Relaxed structures: PbVAsO6

In PbVAsO6, every Pb atom was replaced by Ge, Sr or Sn. Each began in the structure of PbVAsO6, and the atoms and the lattice relaxed within its symmetry.

GeVAsO6 (P312), relaxed in PBEsol:
{"group": "P312", "cell": {"a": 4.923, "c": 4.689}, "sites": [["As", "1f", "2/3", "1/3", 0.5], ["Ge", "1a", 0, 0, 0], ["O", "6l", 0.3766, 0.0049, 0.7201], ["V", "1d", "1/3", "2/3", 0.5]]}

GeVAsO6 (P312), relaxed in r2SCAN+rVV10:
{"group": "P312", "cell": {"a": 4.908, "c": 4.644}, "sites": [["As", "1f", "2/3", "1/3", 0.5], ["Ge", "1a", 0, 0, 0], ["O", "6l", 0.3767, 0.0068, 0.7211], ["V", "1d", "1/3", "2/3", 0.5]]}

GeVAsO6 (P312), relaxed in HSE06:
{"group": "P312", "cell": {"a": 4.899, "c": 4.879}, "sites": [["As", "1f", "2/3", "1/3", 0.5], ["Ge", "1a", 0, 0, 0], ["O", "6l", 0.3819, 0.0056, 0.7091], ["V", "1d", "1/3", "2/3", 0.5]]}

SrVAsO6 (P312), relaxed in PBEsol:
{"group": "P312", "cell": {"a": 4.953, "c": 5.337}, "sites": [["As", "1f", "2/3", "1/3", 0.5], ["O", "6l", 0.3904, 0.0047, 0.696], ["Sr", "1a", 0, 0, 0], ["V", "1d", "1/3", "2/3", 0.5]]}

SrVAsO6 (P312), relaxed in r2SCAN+rVV10:
{"group": "P312", "cell": {"a": 4.94, "c": 5.33}, "sites": [["As", "1f", "2/3", "1/3", 0.5], ["O", "6l", 0.3918, 0.0062, 0.6955], ["Sr", "1a", 0, 0, 0], ["V", "1d", "1/3", "2/3", 0.5]]}

SnVAsO6 (P312), spin-polarized, not the ground state, relaxed in PBEsol:
{"group": "P312", "cell": {"a": 4.97, "c": 4.456}, "sites": [["As", "1f", "2/3", "1/3", 0.5], ["O", "6l", 0.3602, 0.0092, 0.7313], ["Sn", "1a", 0, 0, 0], ["V", "1d", "1/3", "2/3", 0.5]]}

SnVAsO6 (P312), spin-polarized, not the ground state, relaxed in r2SCAN+rVV10:
{"group": "P312", "cell": {"a": 4.947, "c": 4.383}, "sites": [["As", "1f", "2/3", "1/3", 0.5], ["O", "6l", 0.3588, 0.0188, 0.7322], ["Sn", "1a", 0, 0, 0], ["V", "1d", "1/3", "2/3", 0.5]]}

SnVAsO6 (P312), spin-polarized, not the ground state, relaxed in HSE06:
{"group": "P312", "cell": {"a": 4.934, "c": 4.392}, "sites": [["As", "1f", "2/3", "1/3", 0.5], ["O", "6l", 0.3589, 0.0216, 0.7307], ["Sn", "1a", 0, 0, 0], ["V", "1d", "1/3", "2/3", 0.5]]}
